Computed properties of In6GaAlP8 (Pm)

In6GaAlP8 was modelled from In6GaAlN8 (Pm; itself made from In3GaN4 by substitution) by replacing N by P.

VASP relaxed the cell in PBEsol, with PBE PAW potentials (Al, P, Ga_d, In_d), a 520 eV cutoff, Gaussian smearing of 0.02 eV. That geometry also served for the hybrid PBE0@PBE (GPAW). A copy was also relaxed with the machine-learned potential PET-OMAD-S.

Computing times, on virtual CPUs of a shared server
Method | k-points | One run
PBEsol (VASP) | 4×6×2 | not given
MS2 (VASP) | 4×6×2 | not given
PBE0@PBE (GPAW) | 2×4×1 | 3.2 min on 6 CPUs
PET-OMAD-S | n/a | under 1 s on 1 CPU
One run is the wall time to compute the 16-atom cell from scratch, at fixed geometry with those k-points, plus any analysis of its bands, orbitals and charges, which differs between methods.

The formation energy's elemental references include orthorhombic P.

The crystal is monoclinic (Pm). Its primitive cell in fractional coordinates:
a, b, c = 7.048, 4.074, 13.409 Å; α, β, γ = 90°, 89.99°, 90°
P 0.9995 0 0.0725
P 0.0001 0 0.5588
P 0.3337 0 0.3009
P 0.3334 0 0.8156
P 0.5 0.5 0.072
P 0.4998 0.5 0.559
P 0.8333 0.5 0.3009
P 0.8335 0.5 0.8154
Al 0.9996 0 0.2492
Ga 0.5003 0.5 0.2484
In 0.0001 0 0.7482
In 0.3329 0 0.005
In 0.3338 0 0.4913
In 0.5 0.5 0.7484
In 0.8336 0.5 0.0047
In 0.8331 0.5 0.4915

At 0 K, PET-OMAD-S finds no imaginary vibration in a supercell of 32 atoms.

Property | Method and value
Band gap (eV) | PBEsol gives 0.74, PBE0@PBE gives 2.21
Formation energy (eV/atom) | PBEsol gives −0.245, PET-OMAD-S gives −0.248
Volume per atom (Å³) | PBEsol gives 24.06, PET-OMAD-S gives 24.09
Bulk modulus (GPa) | PET-OMAD-S gives 69
Harmonic-mean electron mass (m_e) | PBEsol gives 0.111
Harmonic-mean hole mass (m_e) | PBEsol gives 0.19

In PBEsol the gap is direct; the valence edge is mainly P p.